Computed properties of In4AlP4Bi (Imm2)

This crystal was built from In4AlP4Sb (Imm2; itself made from InP by substitution) by replacing Sb by Bi.

The geometry is from r2SCAN (500 eV cutoff) under symmetry constraints. Values from PBEsol follow a separate relaxation.

Computing times, on virtual CPUs of a shared AMD EPYC server
Method | k-points | One run
r2SCAN | 7×7×7 | 2.9 min on 1 CPU
PBEsol | 7×7×7 | 2 min on 1 CPU
HSE06 | 7×7×7 | 2.3 min on 12 CPUs
One run is the wall time to compute the 10-atom cell from scratch, at fixed geometry with those k-points, plus any analysis of its bands, orbitals and charges, which differs between methods.

The formation energy's elemental references include orthorhombic P. For the thermal conductivity, force constants were fitted to randomly displaced supercells, with k-meshes of their own, for the phonons' Boltzmann equation with three-phonon, four-phonon and isotope scattering. The crystal is perfect, ordered and at its 0 K volume, and conduction and scattering by electrons are left out. With r2SCAN or PBEsol, half of about 90 measured crystals came within a fifth and nine in ten within a factor of 2, not counting the softest and most anharmonic, for which no value is given. Where a gap was too narrow for Born charges, long-range dipole forces are left out, which in tests changed a value by up to about 10%. A random alloy can conduct several times less than an ordered one, and tens of times less if its masses differ widely. A learned potential lacks long-range dipole forces, and is typically 10 to 25% from DFT.

The crystal is orthorhombic (Imm2). Its primitive cell in POSCAR format:
In4AlP4Bi
1.0
0 -4.2195 0
-4.2189 0 0
2.1094 -2.1098 -15.0123
Al P In Bi
1 4 4 1
Direct
0.4058 0.5942 0.1884
0.8653 0.6347 0.2694
0.6415 0.8585 0.717
0.044 0.456 0.9121
0.4462 0.0538 0.1077
0.9953 0.0047 0.0094
0.8158 0.1842 0.3683
0.1904 0.8096 0.6192
0.5926 0.4074 0.8148
0.2531 0.2469 0.4937

Property | r2SCAN | PBEsol
Formation energy (eV/atom) | −0.318 | −0.166
Volume per atom (Å³) | 26.72 | 26.38
Mean lattice thermal conductivity at 300 K (W/(m K)) | 5.9 | 3.7
Bulk modulus (GPa) | n/a | 61

It has no band gap in r2SCAN, and the states at the Fermi level are mainly Bi p and In p.

At 0 K, r2SCAN finds no imaginary vibration at the zone centre.